Relaxed structures: Si4CSn3

Hydrostatic pressure was applied to Si4CSn3. The atoms and the lattice relaxed at each pressure.

Si4CSn3 (R3m), unstable to distortion according to a learned potential, relaxed in PBEsol (VASP):
{"group": "R3m", "cell": {"a": 3.982, "c": 39.688}, "sites": [["C", "3a", 0, 0, 0.3753], ["Si", "3a", 0, 0, 0.0534], ["Si", "3a", 0, 0, 0.5687], ["Si", "3a", 0, 0, 0.6269], ["Si", "3a", 0, 0, 0.8112], ["Sn", "3a", 0, 0, 0.1187], ["Sn", "3a", 0, 0, 0.32], ["Sn", "3a", 0, 0, 0.8758]]}

Si4CSn3 (R3m), at 1 GPa, relaxed in r2SCAN (VASP):
{"group": "R3m", "cell": {"a": 3.993, "c": 39.523}, "sites": [["C", "3a", 0, 0, 0.3749], ["Si", "3a", 0, 0, 0.0539], ["Si", "3a", 0, 0, 0.5684], ["Si", "3a", 0, 0, 0.6268], ["Si", "3a", 0, 0, 0.8112], ["Sn", "3a", 0, 0, 0.1193], ["Sn", "3a", 0, 0, 0.3193], ["Sn", "3a", 0, 0, 0.8761]]}

Si4CSn3 (R3m), at 1 GPa, relaxed in PBEsol (VASP):
{"group": "R3m", "cell": {"a": 3.959, "c": 39.574}, "sites": [["C", "3a", 0, 0, 0.3755], ["Si", "3a", 0, 0, 0.0533], ["Si", "3a", 0, 0, 0.5687], ["Si", "3a", 0, 0, 0.6269], ["Si", "3a", 0, 0, 0.8112], ["Sn", "3a", 0, 0, 0.1185], ["Sn", "3a", 0, 0, 0.3201], ["Sn", "3a", 0, 0, 0.8757]]}

Si4CSn3 (R3m), at 2 GPa, relaxed in r2SCAN (VASP):
{"group": "R3m", "cell": {"a": 3.972, "c": 39.406}, "sites": [["C", "3a", 0, 0, 0.3751], ["Si", "3a", 0, 0, 0.0539], ["Si", "3a", 0, 0, 0.5685], ["Si", "3a", 0, 0, 0.6268], ["Si", "3a", 0, 0, 0.8112], ["Sn", "3a", 0, 0, 0.1191], ["Sn", "3a", 0, 0, 0.3194], ["Sn", "3a", 0, 0, 0.876]]}

Si4CSn3 (R3m), at 2 GPa, relaxed in PBEsol (VASP):
{"group": "R3m", "cell": {"a": 3.937, "c": 39.473}, "sites": [["C", "3a", 0, 0, 0.6243], ["Si", "3a", 0, 0, 0.1888], ["Si", "3a", 0, 0, 0.3731], ["Si", "3a", 0, 0, 0.4312], ["Si", "3a", 0, 0, 0.9467], ["Sn", "3a", 0, 0, 0.1244], ["Sn", "3a", 0, 0, 0.6797], ["Sn", "3a", 0, 0, 0.8817]]}

Si4CSn3 (R3m), at 3 GPa, relaxed in r2SCAN (VASP):
{"group": "R3m", "cell": {"a": 3.953, "c": 39.3}, "sites": [["C", "3a", 0, 0, 0.3752], ["Si", "3a", 0, 0, 0.0538], ["Si", "3a", 0, 0, 0.5685], ["Si", "3a", 0, 0, 0.6268], ["Si", "3a", 0, 0, 0.8112], ["Sn", "3a", 0, 0, 0.119], ["Sn", "3a", 0, 0, 0.3195], ["Sn", "3a", 0, 0, 0.8759]]}

Si4CSn3 (R3m), at 3 GPa, relaxed in PBEsol (VASP):
{"group": "R3m", "cell": {"a": 3.915, "c": 39.383}, "sites": [["C", "3a", 0, 0, 0.6241], ["Si", "3a", 0, 0, 0.1888], ["Si", "3a", 0, 0, 0.3731], ["Si", "3a", 0, 0, 0.4311], ["Si", "3a", 0, 0, 0.9468], ["Sn", "3a", 0, 0, 0.1245], ["Sn", "3a", 0, 0, 0.6795], ["Sn", "3a", 0, 0, 0.882]]}
